Relaxed structures: Co2Pt

In Co2Pt, every Pt atom was replaced by Ni, Cu or Pd. Each began in the structure of Co2Pt, and the atoms and the lattice relaxed within its symmetry.

Co2Ni (P-3m1), held on the lattice of Co2Pt, spin-polarized, relaxed in PBEsol (VASP):
{"group": "P-3m1", "cell": {"a": 2.614, "c": 6.223}, "sites": [["Co", "2d", "1/3", "2/3", 0.339], ["Ni", "1a", 0, 0, 0]]}
